Relaxed structures: Zn2GeO4

In Zn2GeO4, a fraction x of the Zn atoms was replaced by Mg. Every composition used one cell of 42 atoms with 12 of these sites, and the atoms and the lattice relaxed.

MgZn5Ge3O12 (P1), relaxed in PBEsol:
42
Lattice="7.1214 4.12 3.1755 -7.1291 4.1275 3.1831 0.0026 -8.2377 3.1666" pbc="T T T"
Ge -1.236 -2.653 2.379
O 2.259 -1.379 2.381
O -2.359 -1.274 2.38
Ge 2.919 0.262 2.384
Ge -1.684 2.408 2.385
O 0.073 2.639 2.387
O -0.241 -2.585 3.84
O 2.385 1.102 3.838
O -2.17 1.524 3.841
O 2.464 -4.141 3.941
O 2.347 4.213 3.943
Zn 1.204 -5.616 3.98
Zn 1.718 -2.34 3.973
Zn -2.904 -0.316 3.972
O -4.833 -0.066 3.956
Mg -5.448 1.77 3.987
Zn 1.179 2.659 3.975
Zn 4.251 3.851 3.98
O -2.1 -6.703 4.079
O 6.858 1.566 4.094
O -4.757 5.176 4.087
O 4.752 -5.161 5.433
O 2.091 6.694 5.435
Zn -4.277 -3.853 5.545
Zn 5.468 -1.767 5.544
O -6.842 -1.532 5.45
O -2.365 -4.205 5.559
Zn -1.188 -2.657 5.55
O 4.834 0.062 5.565
Mg 2.904 0.304 5.553
Zn -1.717 2.369 5.551
O -2.46 4.168 5.575
Zn -1.198 5.639 5.565
O 2.123 -1.499 5.683
O -2.368 -1.076 5.688
O 0.242 2.592 5.691
O -0.09 -2.64 7.143
Ge 1.667 -2.4 7.127
Ge -2.916 -0.232 7.143
O 2.319 1.245 7.143
O -2.252 1.411 7.147
Ge 1.244 2.643 7.153

Mg5Zn7Ge6O24 (P1), relaxed in PBEsol:
42
Lattice="7.125 4.1319 3.1782 -7.1222 4.119 3.1886 -0.0097 -8.246 3.1771" pbc="T T T"
Ge -1.226 -2.666 2.374
O 2.3 -1.389 2.39
O -2.344 -1.28 2.391
Ge 2.919 0.274 2.385
Ge -1.708 2.401 2.391
O 0.045 2.674 2.397
O -0.243 -2.626 3.842
O 2.37 1.096 3.846
O -2.179 1.525 3.85
Mg 1.185 -5.603 3.996
O 2.463 -4.144 3.959
Zn 1.72 -2.34 3.979
Zn -2.897 -0.321 3.986
O -4.827 -0.083 3.96
Mg -5.43 1.757 4
Zn 1.166 2.661 3.984
Zn 4.258 3.854 3.992
O 2.351 4.209 3.95
O -2.096 -6.723 4.086
O 6.87 1.579 4.092
O -4.792 5.166 4.106
O 4.746 -5.149 5.447
O 2.1 6.69 5.447
O -6.83 -1.54 5.451
O -2.395 -4.222 5.561
Zn -4.305 -3.87 5.571
Mg -1.211 -2.673 5.564
Zn 5.478 -1.774 5.554
O 4.84 0.063 5.55
Mg 2.906 0.295 5.563
Mg -1.718 2.387 5.563
O -2.456 4.191 5.565
Zn -1.183 5.657 5.571
O 2.11 -1.506 5.701
O -2.357 -1.069 5.715
O 0.24 2.585 5.703
O -0.092 -2.649 7.154
Ge 1.659 -2.41 7.151
Ge -2.914 -0.218 7.165
O 2.324 1.238 7.155
O -2.243 1.414 7.159
Ge 1.249 2.639 7.154

Mg5ZnGe3O12 (P1), relaxed in PBEsol:
42
Lattice="7.1229 4.1102 3.1957 -7.1306 4.1256 3.193 0.0095 -8.2405 3.2004" pbc="T T T"
Ge -1.242 -2.641 2.405
O 2.274 -1.4 2.414
O -2.323 -1.251 2.411
Ge 2.916 0.245 2.406
Ge -1.667 2.393 2.403
O 0.081 2.625 2.416
O -0.218 -2.623 3.854
O 2.381 1.116 3.857
O -2.167 1.509 3.852
Mg 1.194 -5.659 4.006
O 2.472 -4.198 3.999
Mg 1.75 -2.381 4.01
Mg -2.925 -0.324 4.006
O -4.859 -0.047 3.993
Mg -5.476 1.796 4.002
Mg 1.185 2.692 4.014
Mg 4.28 3.85 4.007
O 2.378 4.237 3.996
O -2.052 -6.711 4.124
O 6.833 1.565 4.124
O -4.78 5.137 4.119
O 4.793 -5.156 5.476
O -6.852 -1.582 5.463
O 2.052 6.73 5.464
O -2.349 -4.227 5.606
Mg -4.248 -3.838 5.572
Zn -1.158 -2.682 5.579
Mg 5.449 -1.788 5.58
O 4.836 0.053 5.602
Zn 2.905 0.332 5.579
Mg -1.749 2.36 5.581
O -2.473 4.17 5.605
Mg -1.202 5.629 5.571
O 2.177 -1.516 5.725
O -2.389 -1.12 5.728
O 0.214 2.622 5.729
O -0.057 -2.664 7.178
Ge 1.697 -2.388 7.187
Ge -2.914 -0.273 7.194
O 2.34 1.279 7.176
O -2.285 1.381 7.176
Ge 1.216 2.654 7.181
